Relaxed structures: MnTe

In MnTe, one Te atom in 16 was replaced by S or I. All runs used one cell of 32 atoms, in which the atoms and the lattice relaxed.

MnTe (Cmcm), spin-polarized, relaxed in PBEsol:
{"group": "Cmcm", "cell": {"a": 3.924, "b": 7.351, "c": 5.881}, "sites": [["Mn", "4a", 0, 0, 0], ["Te", "4c", 0, 0.3305, 0.25]]}

S substituting for Te in MnTe (Cmcm), 1 in 16, spin-polarized, relaxed in PBEsol:
32
Lattice="0 -7.178 -5.9718 0 -7.178 5.9718 -7.8171 0 5.9718" pbc="T T T"
Mn -3.714 -6.995 -2.957
Mn -0.194 -6.995 -2.957
S -1.954 -6.114 -1.493
Te -0.14 -2.488 -1.493
Mn -1.954 -4.178 -0.136
Mn -1.954 -10.686 -0.009
Mn -3.715 -6.996 -0.028
Mn -0.194 -6.996 -0.028
Te -3.93 -11.967 1.403
Te -1.954 -8.367 1.513
Te -5.863 -8.325 1.493
Te -1.954 -1.189 1.473
Te -3.929 -4.789 1.582
Mn -5.811 -10.669 2.992
Mn -3.919 -7.236 3.04
Mn -5.915 -3.491 2.992
Mn -1.954 -3.508 2.995
Mn -1.954 -11.357 3.121
Te -5.834 -13.113 4.479
Te -3.769 -9.666 4.479
Te -7.801 -9.466 4.479
Te -5.892 -5.935 4.479
Te -1.954 -5.935 4.479
Te -3.924 -2.287 4.479
Mn -3.919 -7.236 5.919
Mn -7.807 -0.058 5.919
Mn -5.81 -10.668 5.966
Mn -5.915 -3.49 5.966
Te -7.796 -11.967 7.375
Te -5.863 -8.325 7.465
Te -7.796 -4.789 7.554
Mn -7.807 -7.236 9.011

I substituting for Te in MnTe (Cmcm), 1 in 16, spin-polarized, relaxed in PBEsol:
{"group": "Fmm2", "cell": {"a": 11.918, "b": 15.776, "c": 14.714}, "sites": [["I", "4a", 0, 0, 0.8322], ["Mn", "8d", 0.1233, 0, 0.4996], ["Mn", "8d", 0.1333, 0, 0.0109], ["Mn", "16e", 0.1246, 0.2494, 0.4984], ["Mn", "16e", 0.1252, 0.1238, 0.2487], ["Mn", "16e", 0.128, 0.1316, 0.7488], ["Te", "4a", 0, 0, 0.3338], ["Te", "8b", 0.25, 0.25, 0.1628], ["Te", "8c", 0, 0.1252, 0.0838], ["Te", "8c", 0, 0.1255, 0.585], ["Te", "8c", 0, 0.249, 0.3337], ["Te", "8d", 0.2462, 0, 0.6684], ["Te", "16e", 0.2493, 0.1242, 0.9157]]}
